Crystal record: LiRb2TeF (P4/mmm)

LiRb2TeF was built from CsRb2TeF (P4/mmm) by replacing Cs by Li.

How was it computed?
We optimised the atoms and lattice with plane-wave PBEsol in VASP, keeping the symmetry. We then ran the hybrid HSE06 (VASP) on the result. For comparison we relaxed it with the machine-learned potential SevenNet-l3i5 and r2SCAN (VASP).

Computing times, on virtual CPUs of a shared Intel Xeon server
Method | k-points | One run
PBEsol (VASP) | 4×4×4 | 30 s on 1 CPU
r2SCAN (VASP) | 4×4×4 | 2.3 min on 1 CPU
N12-SX (VASP) | 3×3×2 | 86 s on 1 CPU
HSE06 (VASP) | 3×3×2 | 97 s on 1 CPU
SevenNet-l3i5 | n/a | under 1 s on 1 CPU
One run is the wall time to compute the 5-atom cell from scratch, at fixed geometry with those k-points, plus any analysis of its bands, orbitals and charges, which differs between methods.

A machine-learned potential finds that this structure, once disturbed, distorts and gains at least 184 meV per atom. Spin-orbit coupling is left out of the properties listed below, though the crystal holds Te.

Where are the atoms?
The crystal is tetragonal (P4/mmm). Its primitive cell in fractional coordinates:
a, b, c = 5.481, 5.481, 4.666 Å; α, β, γ = 90°, 90°, 90°
F 0 0 0.5
Rb 0 0.5 0.5
Rb 0.5 0 0.5
Te 0.5 0.5 0
Li 0 0 0

Rb has 2 F at 2.74 and 4 Te at 3.60 Å.

What does the calculation predict?
Property | Method and value
Band gap (eV) | PBEsol gives 0.79, HSE06 gives 1.65, r2SCAN gives 1.43
Formation energy (eV/atom) | PBEsol gives −1.525, SevenNet-l3i5 gives −1.507, r2SCAN gives −1.720
Volume per atom (Å³) | PBEsol gives 28.04, SevenNet-l3i5 gives 29.69, r2SCAN gives 28.98
Bulk modulus (GPa) | PBEsol gives 23
Harmonic-mean electron mass (m_e) | PBEsol gives 0.294, r2SCAN gives 0.347
Harmonic-mean hole mass (m_e) | PBEsol gives 0.45, r2SCAN gives 0.55
Shear modulus (GPa) | PBEsol gives 10
Debye temperature from elasticity (K) | PBEsol gives 179

In PBEsol the gap is direct; the valence edge is mainly Te p.

What is known of its stability?
At 0 K, PBEsol finds it unstable, with imaginary vibration at the zone centre (down to 288i cm⁻¹).